Relaxed structures: TiNb5CN5

In TiNb5CN5 at 8 GPa, every Ti atom was replaced by Zr or Mo. Each began in the structure of TiNb5CN5, and the atoms and the lattice relaxed at 8 GPa within its symmetry.

TiNb5CN5 (P3m1), at 8 GPa, relaxed in r2SCAN (VASP):
{"group": "P3m1", "cell": {"a": 3.084, "c": 15.142}, "sites": [["C", "1a", 0, 0, 0.4972], ["N", "1a", 0, 0, 0.0017], ["N", "1b", "1/3", "2/3", 0.1724], ["N", "1b", "1/3", "2/3", 0.6688], ["N", "1c", "2/3", "1/3", 0.3259], ["N", "1c", "2/3", "1/3", 0.8359], ["Nb", "1a", 0, 0, 0.7543], ["Nb", "1b", "1/3", "2/3", 0.4159], ["Nb", "1b", "1/3", "2/3", 0.9165], ["Nb", "1c", "2/3", "1/3", 0.0883], ["Nb", "1c", "2/3", "1/3", 0.5774], ["Ti", "1a", 0, 0, 0.2457]]}

MoNb5CN5 (P3m1), at 8 GPa, relaxed in PBEsol (VASP):
{"group": "P3m1", "cell": {"a": 3.071, "c": 15.06}, "sites": [["C", "1a", 0, 0, 0.4979], ["Mo", "1a", 0, 0, 0.2482], ["N", "1a", 0, 0, 0.002], ["N", "1b", "1/3", "2/3", 0.1655], ["N", "1b", "1/3", "2/3", 0.6684], ["N", "1c", "2/3", "1/3", 0.3284], ["N", "1c", "2/3", "1/3", 0.8365], ["Nb", "1a", 0, 0, 0.7532], ["Nb", "1b", "1/3", "2/3", 0.4175], ["Nb", "1b", "1/3", "2/3", 0.919], ["Nb", "1c", "2/3", "1/3", 0.0835], ["Nb", "1c", "2/3", "1/3", 0.5798]]}
